Relaxed structures: ZrInAl2

In ZrInAl2, every Al atom was replaced by Si, Zn or Sn. Each began in the structure of ZrInAl2, and the atoms and the lattice relaxed within its symmetry.

ZrInAl2 (P4/mmm), relaxed in optB88-vdW (VASP):
{"group": "P4/mmm", "cell": {"a": 4.294, "c": 4.149}, "sites": [["Al", "2e", 0, 0.5, 0.5], ["In", "1c", 0.5, 0.5, 0], ["Zr", "1a", 0, 0, 0]]}

ZrInAl2 (P4/mmm), relaxed in r2SCAN-L (VASP):
{"group": "P4/mmm", "cell": {"a": 4.262, "c": 4.125}, "sites": [["Al", "2e", 0, 0.5, 0.5], ["In", "1c", 0.5, 0.5, 0], ["Zr", "1a", 0, 0, 0]]}

ZrInAl2 (P4/mmm), relaxed in LAK (VASP):
{"group": "P4/mmm", "cell": {"a": 4.31, "c": 4.168}, "sites": [["Al", "2e", 0, 0.5, 0.5], ["In", "1c", 0.5, 0.5, 0], ["Zr", "1a", 0, 0, 0]]}

ZrInSi2 (P4/mmm), unstable to distortion according to a learned potential, relaxed in PBEsol (our DFT code):
{"group": "P4/mmm", "cell": {"a": 4.369, "c": 3.735}, "sites": [["In", "1c", 0.5, 0.5, 0], ["Si", "2e", 0, 0.5, 0.5], ["Zr", "1a", 0, 0, 0]]}

ZrInSi2 (P4/mmm), unstable to distortion according to a learned potential, relaxed in optB88-vdW (VASP):
{"group": "P4/mmm", "cell": {"a": 4.46, "c": 3.773}, "sites": [["In", "1c", 0.5, 0.5, 0], ["Si", "2e", 0, 0.5, 0.5], ["Zr", "1a", 0, 0, 0]]}

ZrInSi2 (P4/mmm), unstable to distortion according to a learned potential, relaxed in r2SCAN-L (VASP):
{"group": "P4/mmm", "cell": {"a": 4.436, "c": 3.753}, "sites": [["In", "1c", 0.5, 0.5, 0], ["Si", "2e", 0, 0.5, 0.5], ["Zr", "1a", 0, 0, 0]]}

ZrInSi2 (P4/mmm), unstable to distortion according to a learned potential, relaxed in LAK (VASP):
{"group": "P4/mmm", "cell": {"a": 4.443, "c": 3.789}, "sites": [["In", "1c", 0.5, 0.5, 0], ["Si", "2e", 0, 0.5, 0.5], ["Zr", "1a", 0, 0, 0]]}

ZrInSi2 (P4/mmm), unstable to distortion according to a learned potential, relaxed in HSE06 (our DFT code):
{"group": "P4/mmm", "cell": {"a": 4.39, "c": 3.763}, "sites": [["In", "1c", 0.5, 0.5, 0], ["Si", "2e", 0, 0.5, 0.5], ["Zr", "1a", 0, 0, 0]]}

ZrInSi2 (P4/mmm), unstable to distortion according to a learned potential, relaxed in LDA (CP2K):
{"group": "P4/mmm", "cell": {"a": 4.344, "c": 3.708}, "sites": [["In", "1c", 0.5, 0.5, 0], ["Si", "2e", 0, 0.5, 0.5], ["Zr", "1a", 0, 0, 0]]}

ZrInZn2 (P4/mmm), relaxed in r2SCAN (our DFT code):
{"group": "P4/mmm", "cell": {"a": 4.199, "c": 4.107}, "sites": [["In", "1c", 0.5, 0.5, 0], ["Zn", "2e", 0, 0.5, 0.5], ["Zr", "1a", 0, 0, 0]]}

ZrInZn2 (P4/mmm), relaxed in optB88-vdW (VASP):
{"group": "P4/mmm", "cell": {"a": 4.223, "c": 4.143}, "sites": [["In", "1c", 0.5, 0.5, 0], ["Zn", "2e", 0, 0.5, 0.5], ["Zr", "1a", 0, 0, 0]]}

ZrInZn2 (P4/mmm), relaxed in r2SCAN-L (VASP):
{"group": "P4/mmm", "cell": {"a": 4.217, "c": 4.119}, "sites": [["In", "1c", 0.5, 0.5, 0], ["Zn", "2e", 0, 0.5, 0.5], ["Zr", "1a", 0, 0, 0]]}

ZrInZn2 (P4/mmm), relaxed in LAK (VASP):
{"group": "P4/mmm", "cell": {"a": 4.285, "c": 4.19}, "sites": [["In", "1c", 0.5, 0.5, 0], ["Zn", "2e", 0, 0.5, 0.5], ["Zr", "1a", 0, 0, 0]]}

ZrInZn2 (P4/mmm), relaxed in HSE06 (our DFT code):
{"group": "P4/mmm", "cell": {"a": 4.21, "c": 4.146}, "sites": [["In", "1c", 0.5, 0.5, 0], ["Zn", "2e", 0, 0.5, 0.5], ["Zr", "1a", 0, 0, 0]]}

ZrInZn2 (P4/mmm), relaxed in LDA (CP2K):
{"group": "P4/mmm", "cell": {"a": 4.128, "c": 4.031}, "sites": [["In", "1c", 0.5, 0.5, 0], ["Zn", "2e", 0, 0.5, 0.5], ["Zr", "1a", 0, 0, 0]]}

ZrInSn2 (P4/mmm), unstable to distortion according to a learned potential, relaxed in PBEsol (our DFT code):
{"group": "P4/mmm", "cell": {"a": 4.773, "c": 4.009}, "sites": [["In", "1c", 0.5, 0.5, 0], ["Sn", "2e", 0, 0.5, 0.5], ["Zr", "1a", 0, 0, 0]]}

ZrInSn2 (P4/mmm), unstable to distortion according to a learned potential, relaxed in optB88-vdW (VASP):
{"group": "P4/mmm", "cell": {"a": 4.868, "c": 4.046}, "sites": [["In", "1c", 0.5, 0.5, 0], ["Sn", "2e", 0, 0.5, 0.5], ["Zr", "1a", 0, 0, 0]]}

ZrInSn2 (P4/mmm), unstable to distortion according to a learned potential, relaxed in r2SCAN-L (VASP):
{"group": "P4/mmm", "cell": {"a": 4.836, "c": 4.062}, "sites": [["In", "1c", 0.5, 0.5, 0], ["Sn", "2e", 0, 0.5, 0.5], ["Zr", "1a", 0, 0, 0]]}

ZrInSn2 (P4/mmm), unstable to distortion according to a learned potential, relaxed in LAK (VASP):
{"group": "P4/mmm", "cell": {"a": 4.844, "c": 4.206}, "sites": [["In", "1c", 0.5, 0.5, 0], ["Sn", "2e", 0, 0.5, 0.5], ["Zr", "1a", 0, 0, 0]]}

ZrInSn2 (P4/mmm), unstable to distortion according to a learned potential, relaxed in HSE06 (our DFT code):
{"group": "P4/mmm", "cell": {"a": 4.766, "c": 4.104}, "sites": [["In", "1c", 0.5, 0.5, 0], ["Sn", "2e", 0, 0.5, 0.5], ["Zr", "1a", 0, 0, 0]]}

ZrInSn2 (P4/mmm), unstable to distortion according to a learned potential, relaxed in LDA (CP2K):
{"group": "P4/mmm", "cell": {"a": 4.692, "c": 4.04}, "sites": [["In", "1c", 0.5, 0.5, 0], ["Sn", "2e", 0, 0.5, 0.5], ["Zr", "1a", 0, 0, 0]]}

ZrInSi2 (P4/mmm), held on the lattice of ZrInAl2, relaxed in r2SCAN (our DFT code):
{"group": "P4/mmm", "cell": {"a": 4.261, "c": 4.13}, "sites": [["In", "1c", 0.5, 0.5, 0], ["Si", "2e", 0, 0.5, 0.5], ["Zr", "1a", 0, 0, 0]]}

ZrInSi2 (P4/mmm), held on the lattice of ZrInAl2, relaxed in PBEsol (our DFT code):
{"group": "P4/mmm", "cell": {"a": 4.241, "c": 4.105}, "sites": [["In", "1c", 0.5, 0.5, 0], ["Si", "2e", 0, 0.5, 0.5], ["Zr", "1a", 0, 0, 0]]}

ZrInSi2 (P4/mmm), held on the lattice of ZrInAl2, relaxed in optB88-vdW (VASP):
{"group": "P4/mmm", "cell": {"a": 4.294, "c": 4.149}, "sites": [["In", "1c", 0.5, 0.5, 0], ["Si", "2e", 0, 0.5, 0.5], ["Zr", "1a", 0, 0, 0]]}

ZrInSi2 (P4/mmm), held on the lattice of ZrInAl2, relaxed in r2SCAN-L (VASP):
{"group": "P4/mmm", "cell": {"a": 4.262, "c": 4.125}, "sites": [["In", "1c", 0.5, 0.5, 0], ["Si", "2e", 0, 0.5, 0.5], ["Zr", "1a", 0, 0, 0]]}

ZrInSi2 (P4/mmm), held on the lattice of ZrInAl2, relaxed in LAK (VASP):
{"group": "P4/mmm", "cell": {"a": 4.31, "c": 4.168}, "sites": [["In", "1c", 0.5, 0.5, 0], ["Si", "2e", 0, 0.5, 0.5], ["Zr", "1a", 0, 0, 0]]}

ZrInSi2 (P4/mmm), held on the lattice of ZrInAl2, relaxed in HSE06 (our DFT code):
{"group": "P4/mmm", "cell": {"a": 4.264, "c": 4.129}, "sites": [["In", "1c", 0.5, 0.5, 0], ["Si", "2e", 0, 0.5, 0.5], ["Zr", "1a", 0, 0, 0]]}

ZrInSi2 (P4/mmm), held on the lattice of ZrInAl2, relaxed in LDA (CP2K):
{"group": "P4/mmm", "cell": {"a": 4.204, "c": 4.065}, "sites": [["In", "1c", 0.5, 0.5, 0], ["Si", "2e", 0, 0.5, 0.5], ["Zr", "1a", 0, 0, 0]]}
